Magnetic moments of La5Ni3In2 (I213)

The starting structure is that of La5Ru3Al2 (I213), with Ru replaced by Ni, and Al replaced by In.

VASP relaxed the atoms and the lattice in PBE, with PBE PAW potentials (Ni_pv, In_d, La), a 520 eV cutoff, Gaussian smearing of 0.1 eV and 4×4×4 k-points along the computed cell's own vectors. The spins are collinear and spin–orbit coupling is left out, so no moment has an orbital part. An atom's moment is the part within a sphere round it, so the atoms' moments needn't add up to the cell's.

Computing times, on virtual CPUs of a shared Intel Xeon server
Method | k-points | Work | Runs | Total CPU time
PBE (VASP) | 4×4×4 | 1 cell of 20 atoms, relaxed | 4 | 18 h
A total includes any relaxation, mostly from another method's geometry, and further runs for band edges, spin states, other properties or references, whose cells and meshes can differ.

The PBE formation energy is against the pure elements, each relaxed by the same method, and has no fitted corrections. In a test on known compounds, such values lay typically 0.05 eV per atom from measured enthalpies, and over 0.18 in one case of ten. It doesn't show whether the crystal is stable against other compounds.

The crystal is cubic (I213). Its 20-atom cell in extended XYZ format, in Å:
20
Lattice="-5.0547 5.0547 5.0547 5.0547 -5.0547 5.0547 5.0547 5.0547 -5.0547" pbc="T T T"
Ni 3.875 5.055 -2.527
Ni 1.179 5.055 2.527
Ni -2.527 3.875 5.055
Ni 5.055 -2.527 3.875
Ni 2.527 1.179 5.055
Ni 5.055 2.527 1.179
In 2.013 7.068 -2.013
In 3.041 3.041 3.041
In -2.013 2.013 7.068
In 7.068 -2.013 2.013
La 4.401 0 2.527
La 0.653 0 7.582
La 2.527 4.401 0
La 0 2.527 4.401
La 7.582 0.653 0
La 0 7.582 0.653
La 1.057 1.057 1.057
La -1.057 3.997 1.057
La 1.057 -1.057 3.997
La 3.997 1.057 -1.057

Spin moments in μB, in the same order of atoms:
PBE: 0.00 0.00 0.00 0.00 0.00 0.00 0.00 0.00 0.00 0.00 0.00 0.00 0.00 0.00 0.00 0.00 0.00 0.00 0.00 0.00

Property | Method and value
Net spin moment of the 20-atom cell | PBE gives 0.00 μB
Formation energy | PBE gives −0.363 eV/atom
Volume | PBE gives 25.83 Å³ per atom

In PBE the state given has no atom with a moment of 0.1 μB or more, and no gap or one of under 0.1 eV. Its spins started with sizes of 1.5 μB on Ni. The crystal was first relaxed from a start with parallel spins, and two other patterns of signs were then tried at that geometry. Both ended with much the same moments as the first. An order that wasn't tried may lie lower. The relaxation kept the symmetry of the atoms and their starting spins. Any distortions of under 0.02 Å were then averaged out.